Relaxed structures: Ti3Ru2Cu

A uniaxial stress strained Ti3Ru2Cu along [001]. Positive strain is tensile. The atoms and the rest of the lattice relaxed, so that the only stress is the imposed one.

Ti3Ru2Cu (P4/mmm), relaxed in SG4 (VASP):
{"group": "P4/mmm", "cell": {"a": 3.046, "c": 9.138}, "sites": [["Cu", "1d", 0.5, 0.5, 0.5], ["Ru", "2h", 0.5, 0.5, 0.1682], ["Ti", "1a", 0, 0, 0], ["Ti", "2g", 0, 0, 0.3321]]}

Ti3Ru2Cu (P4/mmm), +0.8% uniaxial strain along [001], relaxed in r2SCAN (VASP):
{"group": "P4/mmm", "cell": {"a": 3.06, "c": 9.272}, "sites": [["Cu", "1d", 0.5, 0.5, 0.5], ["Ru", "2h", 0.5, 0.5, 0.1679], ["Ti", "1a", 0, 0, 0], ["Ti", "2g", 0, 0, 0.3319]]}

Ti3Ru2Cu (P4/mmm), +0.8% uniaxial strain along [001], relaxed in PBEsol (VASP):
{"group": "P4/mmm", "cell": {"a": 3.036, "c": 9.195}, "sites": [["Cu", "1d", 0.5, 0.5, 0.5], ["Ru", "2h", 0.5, 0.5, 0.1678], ["Ti", "1a", 0, 0, 0], ["Ti", "2g", 0, 0, 0.3315]]}

Ti3Ru2Cu (P4/mmm), +0.8% uniaxial strain along [001], relaxed in SG4 (VASP):
{"group": "P4/mmm", "cell": {"a": 3.038, "c": 9.212}, "sites": [["Cu", "1d", 0.5, 0.5, 0.5], ["Ru", "2h", 0.5, 0.5, 0.1677], ["Ti", "1a", 0, 0, 0], ["Ti", "2g", 0, 0, 0.3314]]}

Ti3Ru2Cu (P4/mmm), +1.6% uniaxial strain along [001], relaxed in r2SCAN (VASP):
{"group": "P4/mmm", "cell": {"a": 3.054, "c": 9.345}, "sites": [["Cu", "1d", 0.5, 0.5, 0.5], ["Ru", "2h", 0.5, 0.5, 0.1675], ["Ti", "1a", 0, 0, 0], ["Ti", "2g", 0, 0, 0.3312]]}

Ti3Ru2Cu (P4/mmm), +1.6% uniaxial strain along [001], relaxed in PBEsol (VASP):
{"group": "P4/mmm", "cell": {"a": 3.029, "c": 9.268}, "sites": [["Cu", "1d", 0.5, 0.5, 0.5], ["Ru", "2h", 0.5, 0.5, 0.1674], ["Ti", "1a", 0, 0, 0], ["Ti", "2g", 0, 0, 0.3308]]}

Ti3Ru2Cu (P4/mmm), +1.6% uniaxial strain along [001], relaxed in SG4 (VASP):
{"group": "P4/mmm", "cell": {"a": 3.031, "c": 9.286}, "sites": [["Cu", "1d", 0.5, 0.5, 0.5], ["Ru", "2h", 0.5, 0.5, 0.1672], ["Ti", "1a", 0, 0, 0], ["Ti", "2g", 0, 0, 0.3307]]}

Ti3Ru2Cu (P4/mmm), +2.4% uniaxial strain along [001], relaxed in r2SCAN (VASP):
{"group": "P4/mmm", "cell": {"a": 3.047, "c": 9.419}, "sites": [["Cu", "1d", 0.5, 0.5, 0.5], ["Ru", "2h", 0.5, 0.5, 0.167], ["Ti", "1a", 0, 0, 0], ["Ti", "2g", 0, 0, 0.3305]]}

Ti3Ru2Cu (P4/mmm), +2.4% uniaxial strain along [001], relaxed in PBEsol (VASP):
{"group": "P4/mmm", "cell": {"a": 3.022, "c": 9.341}, "sites": [["Cu", "1d", 0.5, 0.5, 0.5], ["Ru", "2h", 0.5, 0.5, 0.1669], ["Ti", "1a", 0, 0, 0], ["Ti", "2g", 0, 0, 0.3301]]}

Ti3Ru2Cu (P4/mmm), +2.4% uniaxial strain along [001], relaxed in SG4 (VASP):
{"group": "P4/mmm", "cell": {"a": 3.024, "c": 9.359}, "sites": [["Cu", "1d", 0.5, 0.5, 0.5], ["Ru", "2h", 0.5, 0.5, 0.1668], ["Ti", "1a", 0, 0, 0], ["Ti", "2g", 0, 0, 0.33]]}

Ti3Ru2Cu (P4/mmm), +2.4% uniaxial strain along [001], other dimensions held, relaxed in r2SCAN (VASP):
{"group": "P4/mmm", "cell": {"a": 3.067, "c": 9.419}, "sites": [["Cu", "1d", 0.5, 0.5, 0.5], ["Ru", "2h", 0.5, 0.5, 0.1671], ["Ti", "1a", 0, 0, 0], ["Ti", "2g", 0, 0, 0.3303]]}

Ti3Ru2Cu (P4/mmm), +2.4% uniaxial strain along [001], other dimensions held, relaxed in PBEsol (VASP):
{"group": "P4/mmm", "cell": {"a": 3.043, "c": 9.341}, "sites": [["Cu", "1d", 0.5, 0.5, 0.5], ["Ru", "2h", 0.5, 0.5, 0.167], ["Ti", "1a", 0, 0, 0], ["Ti", "2g", 0, 0, 0.3299]]}

Ti3Ru2Cu (P4/mmm), +2.4% uniaxial strain along [001], other dimensions held, relaxed in SG4 (VASP):
{"group": "P4/mmm", "cell": {"a": 3.045, "c": 9.359}, "sites": [["Cu", "1d", 0.5, 0.5, 0.5], ["Ru", "2h", 0.5, 0.5, 0.1668], ["Ti", "1a", 0, 0, 0], ["Ti", "2g", 0, 0, 0.3297]]}
